Relaxed structures: AlPO4

In AlPO4, every Al atom was replaced by Sc or Ga. Each began in the structure of AlPO4, and the atoms and the lattice relaxed within its symmetry.

AlPO4 (Cmcm), relaxed in r2SCAN (VASP):
{"group": "Cmcm", "cell": {"a": 5.101, "b": 7.561, "c": 5.981}, "sites": [["Al", "4a", 0, 0, 0], ["O", "8f", 0, 0.2365, 0.5416], ["O", "8g", 0.2494, 0.4688, 0.75], ["P", "4c", 0, 0.3473, 0.75]]}

AlPO4 (Cmcm), relaxed in PBEsol (VASP):
{"group": "Cmcm", "cell": {"a": 5.112, "b": 7.587, "c": 6.007}, "sites": [["Al", "4a", 0, 0, 0], ["O", "8f", 0, 0.2368, 0.5402], ["O", "8g", 0.2498, 0.0307, 0.25], ["P", "4c", 0, 0.347, 0.75]]}

AlPO4 (Cmcm), relaxed in MS1 (VASP):
{"group": "Cmcm", "cell": {"a": 5.116, "b": 7.601, "c": 6.041}, "sites": [["Al", "4a", 0, 0, 0], ["O", "8f", 0, 0.2351, 0.5435], ["O", "8g", 0.2495, 0.467, 0.75], ["P", "4c", 0, 0.3459, 0.75]]}

ScPO4 (Cmcm), relaxed in PBEsol (VASP):
{"group": "Cmcm", "cell": {"a": 5.287, "b": 8.015, "c": 6.669}, "sites": [["O", "8f", 0, 0.2479, 0.5591], ["O", "8g", 0.2421, 0.4662, 0.75], ["P", "4c", 0, 0.352, 0.75], ["Sc", "4a", 0, 0, 0]]}

ScPO4 (Cmcm), relaxed in MS1 (VASP):
{"group": "Cmcm", "cell": {"a": 5.305, "b": 8.061, "c": 6.748}, "sites": [["O", "8f", 0, 0.2489, 0.5624], ["O", "8g", 0.2411, 0.4647, 0.75], ["P", "4c", 0, 0.3521, 0.75], ["Sc", "4a", 0, 0, 0]]}

GaPO4 (Cmcm), relaxed in r2SCAN (VASP):
{"group": "Cmcm", "cell": {"a": 5.188, "b": 7.677, "c": 6.207}, "sites": [["Ga", "4a", 0, 0, 0], ["O", "8f", 0, 0.2418, 0.5457], ["O", "8g", 0.2449, 0.4676, 0.75], ["P", "4c", 0, 0.3481, 0.75]]}

GaPO4 (Cmcm), relaxed in PBEsol (VASP):
{"group": "Cmcm", "cell": {"a": 5.198, "b": 7.688, "c": 6.233}, "sites": [["Ga", "4a", 0, 0, 0], ["O", "8f", 0, 0.2413, 0.5442], ["O", "8g", 0.2456, 0.4679, 0.75], ["P", "4c", 0, 0.3473, 0.75]]}

GaPO4 (Cmcm), relaxed in MS1 (VASP):
{"group": "Cmcm", "cell": {"a": 5.212, "b": 7.716, "c": 6.282}, "sites": [["Ga", "4a", 0, 0, 0], ["O", "8f", 0, 0.2381, 0.548], ["O", "8g", 0.2442, 0.4641, 0.75], ["P", "4c", 0, 0.3453, 0.75]]}

GaPO4 (Cmcm), held on the lattice of AlPO4, relaxed in r2SCAN (VASP):
{"group": "Cmcm", "cell": {"a": 5.101, "b": 7.561, "c": 5.981}, "sites": [["Ga", "4a", 0, 0, 0], ["O", "8f", 0, 0.2471, 0.5376], ["O", "8g", 0.2449, 0.4753, 0.75], ["P", "4c", 0, 0.3523, 0.75]]}

GaPO4 (Cmcm), held on the lattice of AlPO4, relaxed in PBEsol (VASP):
{"group": "Cmcm", "cell": {"a": 5.112, "b": 7.587, "c": 6.007}, "sites": [["Ga", "4a", 0, 0, 0], ["O", "8f", 0, 0.2464, 0.5362], ["O", "8g", 0.2454, 0.4755, 0.75], ["P", "4c", 0, 0.3512, 0.75]]}

GaPO4 (Cmcm), held on the lattice of AlPO4, relaxed in MS1 (VASP):
{"group": "Cmcm", "cell": {"a": 5.116, "b": 7.601, "c": 6.041}, "sites": [["Ga", "4a", 0, 0, 0], ["O", "8f", 0, 0.2439, 0.5397], ["O", "8g", 0.2445, 0.4724, 0.75], ["P", "4c", 0, 0.3497, 0.75]]}
